Relaxed structures: In2GaN3

One point defect at a time was put into strained In2GaN3: Ga vacancy; In vacancy. The perfect cell has 24 atoms. Its lattice was held, and the atoms relaxed.

In2GaN3 (C2/m), under +2.25% of biaxial strain in the (10-10) plane ({211} on the underlying cubic axes), relaxed in LDA (Quantum ESPRESSO):
{"group": "C2/m", "cell": {"a": 5.378, "b": 3.234, "c": 7.956, "beta": 91.01}, "sites": [["Ga", "2a", 0, 0, 0], ["In", "4i", 0.1624, 0.5, 0.3262], ["N", "2c", 0, 0, 0.5], ["N", "4i", 0.1841, 0.5, 0.8505]]}

A neutral Ga vacancy in In2GaN3 (C2/m), under +2.25% of biaxial strain in the (10-10) plane ({211} on the underlying cubic axes), 24-atom cell, spin-polarized, relaxed in LDA (Quantum ESPRESSO):
{"group": "C2/m", "cell": {"a": 10.756, "b": 6.468, "c": 9.524, "beta": 123.36}, "sites": [["Ga", "2b", 0, 0.5, 0], ["Ga", "4e", 0.25, 0.25, 0], ["In", "4i", 0.1658, 0, 0.6651], ["In", "4i", 0.1738, 0.5, 0.6808], ["In", "8j", 0.0775, 0.2455, 0.3158], ["N", "4h", 0, 0.2565, 0.5], ["N", "4i", 0.0851, 0.5, 0.8511], ["N", "4i", 0.0957, 0, 0.8396], ["N", "4i", 0.2491, 0, 0.4967], ["N", "8j", 0.1755, 0.2671, 0.1601]]}

A neutral In vacancy in In2GaN3 (C2/m), under +2.25% of biaxial strain in the (10-10) plane ({211} on the underlying cubic axes), 24-atom cell, relaxed in LDA (Quantum ESPRESSO) (doubtful: the cells may differ in a second way, such as a distortion that only some of them made, so their differences needn't come from the stated change):
23
Lattice="-3.2339 0.048 -5.3779 -3.2339 -0.048 5.3779 3.2339 7.9558 -0.0696" pbc="T T T"
Ga 0 7.503 -4.71
N -3.234 1.395 -4.1
N -1.726 3.969 -2.897
In -3.234 2.531 -2.175
Ga -1.645 7.739 -2.203
Ga 1.645 7.739 -2.203
N -4.908 1.491 -1.4
N -1.56 1.491 -1.4
N 0 6.946 -1.287
In -1.635 5.212 -1.087
N -3.234 3.899 -0.342
N 0 4.063 -0.224
In -4.879 2.558 0.512
In -1.589 2.558 0.512
Ga 0 7.785 0.481
N -3.234 1.527 1.29
N -1.498 6.915 1.415
N 1.498 6.915 1.415
In 0 5.245 1.612
N -1.508 3.921 2.481
In -3.234 2.659 3.119
N 0 6.806 4.159
In -1.599 5.164 4.291
